Relaxed structures: RbMg4P2As

One point defect at a time was put into RbMg4P2As: Mg vacancy; Rb vacancy. The perfect cell has 32 atoms. Its lattice was held, and the atoms relaxed.

A neutral Mg vacancy in RbMg4P2As (P4/mmm), 32-atom cell, spin-polarized, relaxed in r2SCAN:
{"group": "Imm2", "cell": {"a": 8.781, "b": 8.781, "c": 20.828}, "sites": [["As", "4c", 0.2461, 0.5, 0.0009], ["As", "4c", 0.2497, 0, 0.0006], ["Mg", "2a", 0, 0, 0.0823], ["Mg", "2a", 0, 0, 0.5729], ["Mg", "2a", 0, 0, 0.9195], ["Mg", "2b", 0, 0.5, 0.0806], ["Mg", "2b", 0, 0.5, 0.4219], ["Mg", "2b", 0, 0.5, 0.5828], ["Mg", "2b", 0, 0.5, 0.9222], ["Mg", "8e", 0.2447, 0.2405, 0.4186], ["Mg", "8e", 0.2495, 0.2517, 0.0809], ["P", "4d", 0, 0.2462, 0.6399], ["P", "4d", 0, 0.2495, 0.1425], ["P", "4d", 0, 0.2516, 0.8604], ["P", "4d", 0, 0.26, 0.3552], ["Rb", "4c", 0.2411, 0, 0.7489], ["Rb", "4c", 0.2484, 0, 0.2524]]}

A neutral Mg vacancy in RbMg4P2As (P4/mmm), 32-atom cell, spin-polarized, relaxed in PBEsol (doubtful):
{"group": "Imm2", "cell": {"a": 8.749, "b": 8.749, "c": 20.576}, "sites": [["As", "4c", 0.2483, 0.5, 0.0003], ["As", "4c", 0.2491, 0, 0.0012], ["Mg", "2a", 0, 0, 0.0834], ["Mg", "2a", 0, 0, 0.5744], ["Mg", "2a", 0, 0, 0.9187], ["Mg", "2b", 0, 0.5, 0.0806], ["Mg", "2b", 0, 0.5, 0.4246], ["Mg", "2b", 0, 0.5, 0.5844], ["Mg", "2b", 0, 0.5, 0.9218], ["Mg", "8e", 0.2414, 0.2412, 0.4172], ["Mg", "8e", 0.2493, 0.2516, 0.0817], ["P", "4d", 0, 0.2461, 0.6432], ["P", "4d", 0, 0.2503, 0.1449], ["P", "4d", 0, 0.2522, 0.8584], ["P", "4d", 0, 0.2713, 0.3507], ["Rb", "4c", 0.2432, 0, 0.7489], ["Rb", "4c", 0.2491, 0, 0.2517]]}

A neutral Rb vacancy in RbMg4P2As (P4/mmm), 32-atom cell, relaxed in r2SCAN:
{"group": "I4/mmm", "cell": {"a": 8.781, "c": 20.828}, "sites": [["As", "4d", 0, 0.5, 0.25], ["As", "4e", 0, 0, 0.2454], ["Mg", "16n", 0, 0.2481, 0.3274], ["Mg", "16n", 0, 0.2503, 0.1647], ["P", "16m", 0.2447, 0.2447, 0.3899], ["Rb", "2b", 0, 0, 0.5], ["Rb", "4c", 0, 0.5, 0]]}

A neutral Rb vacancy in RbMg4P2As (P4/mmm), 32-atom cell, relaxed in PBEsol:
{"group": "I4/mmm", "cell": {"a": 8.749, "c": 20.576}, "sites": [["As", "4d", 0, 0.5, 0.25], ["As", "4e", 0, 0, 0.2449], ["Mg", "16n", 0, 0.2478, 0.3282], ["Mg", "16n", 0, 0.2506, 0.1634], ["P", "16m", 0.2442, 0.2442, 0.393], ["Rb", "2b", 0, 0, 0.5], ["Rb", "4c", 0, 0.5, 0]]}
